Crystal record: Hf3NbCN2 (Imm2)

The starting structure is that of Hf4N3 (I4/mmm), with 1/4 of the Hf replaced by Nb and 1/3 of the N replaced by C in one ordered arrangement.

How was it computed?
Structure relaxed by r2SCAN in our DFT code. Also run on that structure: the hybrid HSE06 (our DFT code). Relaxed separately: PBEsol (our DFT code) and the machine-learned potential MACE-MPA-0.

Computing times, on virtual CPUs of a shared AMD EPYC server
Method | k-points | One run
r2SCAN (our DFT code) | 11×11×11 | 3.1 min on 1 CPU
r2SCAN (VASP) | 11×11×11 | not given
PBEsol (our DFT code) | 11×11×11 | 1.8 min on 1 CPU
v2-sregTM (VASP) | 11×11×11 | not given
r2SCAN+SOC (our DFT code) | 11×11×11 | 2.1 min on 4 CPUs
HSE06 (our DFT code) | 10×10×10 | 81 s on 12 CPUs
MACE-MPA-0 | n/a | under 1 s on 1 CPU
One run is the wall time to compute the 7-atom cell from scratch, at fixed geometry with those k-points, plus any analysis of its bands, orbitals and charges, which differs between methods.

The formation energy's elemental references include diamond-cubic C. HSE06 tends to make a metal's bands too wide and its moments too large, so a GGA is often nearer to measurement. The density of states is a broadened average over interpolated bands, and can be 20% or more from the value at the Fermi level itself.

Where are the atoms?
The crystal is orthorhombic (Imm2). Its primitive cell in extended XYZ format, in Å:
7
Lattice="-2.2792 2.2227 4.5604 2.2792 -2.2227 4.5604 2.2792 2.2227 -4.5604" pbc="T T T"
C 0 2.223 2.258
N 2.279 0 2.253
N 0 0 4.601
Nb 0 0 2.404
Hf 0 2.223 4.55
Hf 2.279 0 4.549
Hf 0 0 6.748

What does the calculation predict?
Property | r2SCAN | HSE06 | PBEsol | MACE-MPA-0
Formation energy (eV/atom) | −1.266 | n/a | −1.247 | −1.229
Volume per atom (Å³) | 13.20 | n/a | 12.96 | 13.17
Bulk modulus (GPa) | n/a | n/a | 242 | 237
Density of states at E_F (states/eV per atom) | 0.42 | 0.30 | 0.44 | n/a
Shear modulus (GPa) | n/a | n/a | 123 | 127
Debye temperature from elasticity (K) | n/a | n/a | 447 | 456
Highest phonon at Γ (cm⁻¹) | n/a | n/a | 609 | 520

It has no band gap in r2SCAN, and the states at the Fermi level are mainly Hf d and Nb d. It has none in HSE06 either.

What is known of its stability?
At 0 K, PBEsol finds no imaginary vibration at the zone centre.